Relaxed structures: GaAl2As3

In GaAl2As3, every Ga atom was replaced by B or In. Each began in the structure of GaAl2As3, and the atoms and the lattice relaxed within its symmetry.

GaAl2As3 (P3m1), relaxed in r2SCAN (GPAW):
{"group": "P3m1", "cell": {"a": 4.018, "c": 9.839}, "sites": [["Al", "1b", "1/3", "2/3", 0.3329], ["Al", "1c", "2/3", "1/3", 0.6664], ["As", "1a", 0, 0, 0.2506], ["As", "1b", "1/3", "2/3", 0.5833], ["As", "1c", "2/3", "1/3", 0.9163], ["Ga", "1a", 0, 0, 0.0005]]}

GaAl2As3 (P3m1), relaxed in PBE+D3(BJ) (CP2K):
{"group": "P3m1", "cell": {"a": 4.012, "c": 9.83}, "sites": [["Al", "1b", "1/3", "2/3", 0.3331], ["Al", "1c", "2/3", "1/3", 0.6659], ["As", "1a", 0, 0, 0.2514], ["As", "1b", "1/3", "2/3", 0.583], ["As", "1c", "2/3", "1/3", 0.9156], ["Ga", "1a", 0, 0, 0.0012]]}

BAl2As3 (P3m1), relaxed in PBE+D3(BJ) (CP2K):
{"group": "P3m1", "cell": {"a": 3.797, "c": 9.481}, "sites": [["Al", "1b", "1/3", "2/3", 0.3234], ["Al", "1c", "2/3", "1/3", 0.6788], ["As", "1a", 0, 0, 0.2245], ["As", "1b", "1/3", "2/3", 0.5797], ["As", "1c", "2/3", "1/3", 0.938], ["B", "1a", 0, 0, 0.0056]]}

InAl2As3 (P3m1), relaxed in PBE+D3(BJ) (CP2K):
{"group": "P3m1", "cell": {"a": 4.11, "c": 10.096}, "sites": [["Al", "1b", "1/3", "2/3", 0.3396], ["Al", "1c", "2/3", "1/3", 0.6593], ["As", "1a", 0, 0, 0.2643], ["As", "1b", "1/3", "2/3", 0.5834], ["As", "1c", "2/3", "1/3", 0.9009], ["In", "1a", 0, 0, 0.0025]]}

InAl2As3 (P3m1), held on the lattice of GaAl2As3, relaxed in PBEsol (VASP):
{"group": "P3m1", "cell": {"a": 4.014, "c": 9.829}, "sites": [["Al", "1b", "1/3", "2/3", 0.3386], ["Al", "1c", "2/3", "1/3", 0.659], ["As", "1a", 0, 0, 0.2639], ["As", "1b", "1/3", "2/3", 0.5837], ["As", "1c", "2/3", "1/3", 0.9018], ["In", "1a", 0, 0, 0.003]]}

InAl2As3 (P3m1), held on the lattice of GaAl2As3, relaxed in PBE (GPAW):
{"group": "P3m1", "cell": {"a": 4.064, "c": 9.95}, "sites": [["Al", "1b", "1/3", "2/3", 0.3389], ["Al", "1c", "2/3", "1/3", 0.6591], ["As", "1a", 0, 0, 0.264], ["As", "1b", "1/3", "2/3", 0.5836], ["As", "1c", "2/3", "1/3", 0.9017], ["In", "1a", 0, 0, 0.0027]]}

InAl2As3 (P3m1), held on the lattice of GaAl2As3, relaxed in PBE+D3(BJ) (CP2K):
{"group": "P3m1", "cell": {"a": 4.012, "c": 9.83}, "sites": [["Al", "1b", "1/3", "2/3", 0.3391], ["Al", "1c", "2/3", "1/3", 0.658], ["As", "1a", 0, 0, 0.2654], ["As", "1b", "1/3", "2/3", 0.5836], ["As", "1c", "2/3", "1/3", 0.9001], ["In", "1a", 0, 0, 0.0037]]}
